Relaxed structures: BN

Biaxial strain was applied to BN in the (110) plane. Positive strain is tensile. The atoms and the rest of the lattice relaxed, so that the only stress is the imposed one.

BN (F-43m), relaxed in WC (GPAW):
{"group": "F-43m", "cell": {"a": 3.606}, "sites": [["B", "4a", 0, 0, 0], ["N", "4c", 0.25, 0.25, 0.25]]}

BN (F-43m), -1% biaxial strain in the (110) plane, relaxed in PBEsol (VASP):
{"group": "Imm2", "cell": {"a": 2.526, "b": 2.557, "c": 3.572}, "sites": [["B", "2a", 0, 0, 0.0002], ["N", "2b", 0, 0.5, 0.2498]]}

BN (F-43m), -1% biaxial strain in the (110) plane, relaxed in WC (GPAW):
{"group": "Imm2", "cell": {"a": 2.524, "b": 2.556, "c": 3.57}, "sites": [["B", "2a", 0, 0, 0.0002], ["N", "2b", 0, 0.5, 0.2498]]}

BN (F-43m), -1% biaxial strain in the (110) plane, relaxed in PBE (CP2K):
{"group": "Imm2", "cell": {"a": 2.54, "b": 2.571, "c": 3.592}, "sites": [["B", "2a", 0, 0, 0.9998], ["N", "2b", 0, 0.5, 0.7502]]}

BN (F-43m), -2% biaxial strain in the (110) plane, relaxed in PBEsol (VASP):
{"group": "Imm2", "cell": {"a": 2.5, "b": 2.564, "c": 3.536}, "sites": [["B", "2a", 0, 0, 0.0006], ["N", "2b", 0, 0.5, 0.2494]]}

BN (F-43m), -2% biaxial strain in the (110) plane, relaxed in WC (GPAW):
{"group": "Imm2", "cell": {"a": 2.499, "b": 2.563, "c": 3.534}, "sites": [["B", "2a", 0, 0, 0.0005], ["N", "2b", 0, 0.5, 0.2495]]}

BN (F-43m), -2% biaxial strain in the (110) plane, relaxed in PBE (CP2K):
{"group": "Imm2", "cell": {"a": 2.514, "b": 2.577, "c": 3.555}, "sites": [["B", "2a", 0, 0, 0.9996], ["N", "2b", 0, 0.5, 0.7504]]}

BN (F-43m), -3% biaxial strain in the (110) plane, relaxed in PBEsol (VASP):
{"group": "Imm2", "cell": {"a": 2.475, "b": 2.571, "c": 3.499}, "sites": [["B", "2a", 0, 0, 0.0011], ["N", "2b", 0, 0.5, 0.2489]]}

BN (F-43m), -3% biaxial strain in the (110) plane, relaxed in WC (GPAW):
{"group": "Imm2", "cell": {"a": 2.473, "b": 2.57, "c": 3.498}, "sites": [["B", "2a", 0, 0, 0.001], ["N", "2b", 0, 0.5, 0.249]]}

BN (F-43m), -3% biaxial strain in the (110) plane, relaxed in PBE (CP2K):
{"group": "Imm2", "cell": {"a": 2.488, "b": 2.584, "c": 3.519}, "sites": [["B", "2a", 0, 0, 0.0008], ["N", "2b", 0, 0.5, 0.2492]]}

BN (F-43m), -3% biaxial strain in the (110) plane, other dimensions held, relaxed in PBEsol (VASP):
{"group": "Imm2", "cell": {"a": 2.475, "b": 2.551, "c": 3.499}, "sites": [["B", "2a", 0, 0, 0.0009], ["N", "2b", 0, 0.5, 0.2491]]}

BN (F-43m), -3% biaxial strain in the (110) plane, other dimensions held, relaxed in WC (GPAW):
{"group": "Imm2", "cell": {"a": 2.473, "b": 2.55, "c": 3.498}, "sites": [["B", "2a", 0, 0, 0.0008], ["N", "2b", 0, 0.5, 0.2492]]}

BN (F-43m), -3% biaxial strain in the (110) plane, other dimensions held, relaxed in PBE (CP2K):
{"group": "Imm2", "cell": {"a": 2.488, "b": 2.565, "c": 3.519}, "sites": [["B", "2a", 0, 0, 0.0007], ["N", "2b", 0, 0.5, 0.2493]]}
